Computed properties of CdSnPSb (R3m)

This crystal was derived from CdGePSb (R3m; itself made from AlP by substitution) by replacing Ge by Sn.

PBEsol: plane-wave DFT (VASP), gave the structure
PET-OMAD-S: machine-learned potential, relaxed for itself

Computing times, on virtual CPUs of a shared server
Method | k-points | One run
PBEsol (VASP) | 11×11×11 | 2.3 min on 1 CPU
PET-OMAD-S | n/a | under 1 s on 1 CPU
One run is the wall time to compute the 4-atom cell from scratch, at fixed geometry with those k-points, plus any analysis of its bands, orbitals and charges, which differs between methods.

A machine-learned potential finds that this structure, once disturbed, distorts and gains at least 6 meV per atom. The density of states is a broadened average over interpolated bands, and can be 20% or more from the value at the Fermi level itself. The formation energy's elemental references include orthorhombic P. The Fermi velocity is from interpolated bands, which at times puts it 10 to 20% too low.

The crystal is trigonal (R3m). Its primitive cell in extended XYZ format, in Å:
4
Lattice="-2.188 3.7897 0 2.188 3.7897 0 -2.188 -1.2632 -7.2228" pbc="T T T"
P 0 5.053 -0.949
Sn -2.188 3.79 -0.071
Cd 0 5.053 -3.498
Sb 0 2.526 -4.51

Method | Formation energy (eV/atom) | Volume per atom (Å³) | Density of states at E_F (states/eV per atom) | Mean Fermi velocity (10⁵ m/s)
PBEsol | 0.116 | 29.94 | 0.37 | 4.2
PET-OMAD-S | 0.107 | 29.75 | n/a | n/a

It has no band gap in PBEsol. Local-orbital RPBE in the program SIESTA disagrees on the volume per atom, giving 32.93 Å³.

At 0 K, PET-OMAD-S finds almost no stiffness against one strain. In PBEsol it is unstable against its elements.